Relaxed structures: AuAg2In2

In AuAg2In2, a fraction x of the In atoms was replaced by Sn. Every composition used one cell of 10 atoms with 4 of these sites, and the atoms and the lattice relaxed.

AuAg2In2 (Fmm2), relaxed in r2SCAN:
{"group": "Fmm2", "cell": {"a": 5.205, "b": 5.231, "c": 14.712}, "sites": [["Ag", "4a", 0, 0, 0.0016], ["Ag", "4a", 0, 0, 0.5945], ["Au", "4a", 0, 0, 0.3997], ["In", "4a", 0, 0, 0.1918], ["In", "4a", 0, 0, 0.8123]]}

AuAg2In2 (Fmm2), relaxed in PBEsol:
{"group": "Fmm2", "cell": {"a": 5.083, "b": 5.11, "c": 14.892}, "sites": [["Ag", "4a", 0, 0, 0.0008], ["Ag", "4a", 0, 0, 0.5942], ["Au", "4a", 0, 0, 0.4029], ["In", "4a", 0, 0, 0.1898], ["In", "4a", 0, 0, 0.8124]]}

Au2Ag4In3Sn (Amm2), unstable to distortion according to a learned potential, relaxed in PBEsol:
{"group": "Amm2", "cell": {"a": 5.128, "b": 5.144, "c": 14.803}, "sites": [["Ag", "2a", 0, 0, 0.4071], ["Ag", "2a", 0, 0, 0.9988], ["Ag", "2b", 0.5, 0, 0.5004], ["Ag", "2b", 0.5, 0, 0.904], ["Au", "2a", 0, 0, 0.5999], ["Au", "2b", 0.5, 0, 0.095], ["In", "2a", 0, 0, 0.1878], ["In", "2a", 0, 0, 0.8087], ["In", "2b", 0.5, 0, 0.6883], ["Sn", "2b", 0.5, 0, 0.31]]}

AuAg2InSn (Fmm2), relaxed in r2SCAN:
{"group": "Fmm2", "cell": {"a": 4.852, "b": 4.862, "c": 17.702}, "sites": [["Ag", "4a", 0, 0, 0.4152], ["Ag", "4a", 0, 0, 0.9997], ["Au", "4a", 0, 0, 0.5859], ["In", "4a", 0, 0, 0.8184], ["Sn", "4a", 0, 0, 0.1808]]}

AuAg2InSn (Fmm2), relaxed in PBEsol:
{"group": "Fmm2", "cell": {"a": 4.803, "b": 4.81, "c": 17.475}, "sites": [["Ag", "4a", 0, 0, 0.4147], ["Ag", "4a", 0, 0, 0.9994], ["Au", "4a", 0, 0, 0.5857], ["In", "4a", 0, 0, 0.8185], ["Sn", "4a", 0, 0, 0.1817]]}

Au2Ag4InSn3 (Amm2), unstable to distortion according to a learned potential, relaxed in PBEsol:
{"group": "Amm2", "cell": {"a": 4.665, "b": 4.653, "c": 18.762}, "sites": [["Ag", "2a", 0, 0, 0.5841], ["Ag", "2a", 0, 0, 0.9998], ["Ag", "2b", 0.5, 0, 0.0841], ["Ag", "2b", 0.5, 0, 0.5007], ["Au", "2a", 0, 0, 0.4155], ["Au", "2b", 0.5, 0, 0.9144], ["In", "2a", 0, 0, 0.1811], ["Sn", "2a", 0, 0, 0.8196], ["Sn", "2b", 0.5, 0, 0.3206], ["Sn", "2b", 0.5, 0, 0.6799]]}

AuAg2Sn2 (I4mm), relaxed in r2SCAN:
{"group": "I4mm", "cell": {"a": 3.217, "c": 20.726}, "sites": [["Ag", "2a", 0, 0, 0.0004], ["Ag", "2a", 0, 0, 0.4177], ["Au", "2a", 0, 0, 0.5845], ["Sn", "2a", 0, 0, 0.1748], ["Sn", "2a", 0, 0, 0.8225]]}

AuAg2Sn2 (started in I4mm), relaxed in PBEsol:
{"group": "Fmm2", "cell": {"a": 4.527, "b": 4.529, "c": 20.043}, "sites": [["Ag", "4a", 0, 0, 0.0002], ["Ag", "4a", 0, 0, 0.4165], ["Au", "4a", 0, 0, 0.5851], ["Sn", "4a", 0, 0, 0.1778], ["Sn", "4a", 0, 0, 0.8204]]}
